Relaxed structures: TiWZn6

Biaxial strain was applied to TiWZn6 in the (001) plane. Positive strain is tensile. The atoms and the rest of the lattice relaxed, so that the only stress is the imposed one.

TiWZn6 (P4/mmm), +1% biaxial strain in the (001) plane, relaxed in LDA (VASP):
{"group": "P4/mmm", "cell": {"a": 3.812, "c": 7.543}, "sites": [["Ti", "1a", 0, 0, 0], ["W", "1b", 0, 0, 0.5], ["Zn", "1c", 0.5, 0.5, 0], ["Zn", "1d", 0.5, 0.5, 0.5], ["Zn", "4i", 0, 0.5, 0.2498]]}

TiWZn6 (P4/mmm), +2% biaxial strain in the (001) plane, relaxed in LDA (VASP):
{"group": "P4/mmm", "cell": {"a": 3.849, "c": 7.466}, "sites": [["Ti", "1a", 0, 0, 0], ["W", "1b", 0, 0, 0.5], ["Zn", "1c", 0.5, 0.5, 0], ["Zn", "1d", 0.5, 0.5, 0.5], ["Zn", "4i", 0, 0.5, 0.2498]]}

TiWZn6 (P4/mmm), +3% biaxial strain in the (001) plane, relaxed in LDA (VASP):
{"group": "P4/mmm", "cell": {"a": 3.887, "c": 7.397}, "sites": [["Ti", "1a", 0, 0, 0], ["W", "1b", 0, 0, 0.5], ["Zn", "1c", 0.5, 0.5, 0], ["Zn", "1d", 0.5, 0.5, 0.5], ["Zn", "4i", 0, 0.5, 0.2498]]}

TiWZn6 (P4/mmm), +3% biaxial strain in the (001) plane, other dimensions held, relaxed in LDA (VASP):
{"group": "P4/mmm", "cell": {"a": 3.887, "c": 7.619}, "sites": [["Ti", "1a", 0, 0, 0], ["W", "1b", 0, 0, 0.5], ["Zn", "1c", 0.5, 0.5, 0], ["Zn", "1d", 0.5, 0.5, 0.5], ["Zn", "4i", 0, 0.5, 0.2511]]}
